Relaxed structures: Mn4GaC2As

Films of Mn4GaC2As with (11-20) faces were cut to different thicknesses. Each has the bulk's composition, and bare surfaces. Indices refer to the conventional cell of the ordered crystal (P-6m2). The in-plane lattice was held at the bulk's, and all atoms relaxed.

Mn4GaC2As (P-6m2), spin-polarized, relaxed in PBEsol:
{"group": "P-6m2", "cell": {"a": 2.92, "c": 11.581}, "sites": [["As", "1d", "1/3", "2/3", 0.5], ["C", "2i", "2/3", "1/3", 0.254], ["Ga", "1a", 0, 0, 0], ["Mn", "2g", 0, 0, 0.3438], ["Mn", "2h", "1/3", "2/3", 0.1709]]}

The (11-20) surface of Mn4GaC2As (P-6m2), 4.4 Å film, spin-polarized, relaxed in PBEsol:
24
Lattice="11.5805 0 0 0 5.0584 0 0 0 15.9204" pbc="T T F"
As 5.79 1.045 6.068
C 3.008 4.224 6.537
C 8.573 4.224 6.537
Mn 2.03 0.727 6.649
Mn 9.55 0.727 6.649
Ga 0 2.298 6.582
Mn 3.977 2.627 6.577
Mn 7.604 2.627 6.577
Mn 4.207 0.131 7.96
Mn 7.374 0.131 7.96
C 3.023 1.72 7.96
C 8.557 1.72 7.96
As 5.79 3.331 7.96
Mn 2.032 3.385 7.96
Mn 9.548 3.385 7.96
Ga 0 4.839 7.96
Mn 2.03 0.727 9.272
Mn 9.55 0.727 9.272
Ga 0 2.298 9.339
Mn 3.977 2.627 9.343
Mn 7.604 2.627 9.343
C 3.008 4.224 9.383
C 8.573 4.224 9.383
As 5.79 1.045 9.853

The (11-20) surface of Mn4GaC2As (P-6m2), 5.8 Å film, spin-polarized, relaxed in PBEsol:
32
Lattice="11.5805 0 0 0 5.0584 0 0 0 17.3806" pbc="T T F"
As 5.79 1.05 6.075
C 2.966 4.206 6.53
C 8.614 4.206 6.53
Mn 3.984 2.632 6.625
Mn 7.597 2.632 6.625
Mn 1.999 0.724 6.699
Mn 9.582 0.724 6.699
Ga 0 2.314 6.712
Mn 4.08 0.069 7.89
Mn 7.5 0.069 7.89
As 5.79 3.403 7.885
Ga 0 4.88 7.868
C 3.025 1.722 7.977
C 8.555 1.722 7.977
Mn 2.024 3.371 7.968
Mn 9.556 3.371 7.968
Mn 2.024 0.842 9.412
Mn 9.556 0.842 9.412
C 3.025 4.251 9.403
C 8.555 4.251 9.403
As 5.79 0.873 9.495
Ga 0 2.35 9.513
Mn 4.08 2.599 9.491
Mn 7.5 2.599 9.491
Mn 1.999 3.254 10.682
Mn 9.582 3.254 10.682
Ga 0 4.843 10.668
Mn 3.984 0.102 10.755
Mn 7.597 0.102 10.755
C 2.966 1.677 10.851
C 8.614 1.677 10.851
As 5.79 3.58 11.305

The (11-20) surface of Mn4GaC2As (P-6m2), 7.3 Å film, spin-polarized, relaxed in PBEsol:
40
Lattice="11.5805 0 0 0 5.0584 0 0 0 18.8408" pbc="T T F"
As 5.79 1.062 6.075
C 2.942 4.2 6.521
C 8.639 4.2 6.521
Mn 3.938 2.616 6.599
Mn 7.643 2.616 6.599
Mn 1.977 0.71 6.699
Mn 9.604 0.71 6.699
Ga 0 2.33 6.692
As 5.79 3.398 7.8
Mn 4.058 0.046 7.911
Mn 7.522 0.046 7.911
Ga 0 4.91 7.949
C 3.003 1.705 7.975
C 8.577 1.705 7.975
Mn 2.031 3.38 7.997
Mn 9.549 3.38 7.997
Mn 2.014 0.86 9.42
As 5.79 0.86 9.42
Mn 9.566 0.86 9.42
Ga 0 2.505 9.42
Mn 4.05 2.562 9.42
Mn 7.53 2.562 9.42
C 3.018 4.252 9.42
C 8.562 4.252 9.42
Mn 2.031 3.38 10.844
Mn 9.549 3.38 10.844
Mn 4.058 0.046 10.93
Mn 7.522 0.046 10.93
C 3.003 1.705 10.866
C 8.577 1.705 10.866
Ga 0 4.91 10.892
As 5.79 3.398 11.041
Mn 1.977 0.71 12.142
Mn 9.604 0.71 12.142
Ga 0 2.33 12.148
Mn 3.938 2.616 12.242
Mn 7.643 2.616 12.242
C 2.942 4.2 12.32
C 8.639 4.2 12.32
As 5.79 1.062 12.766
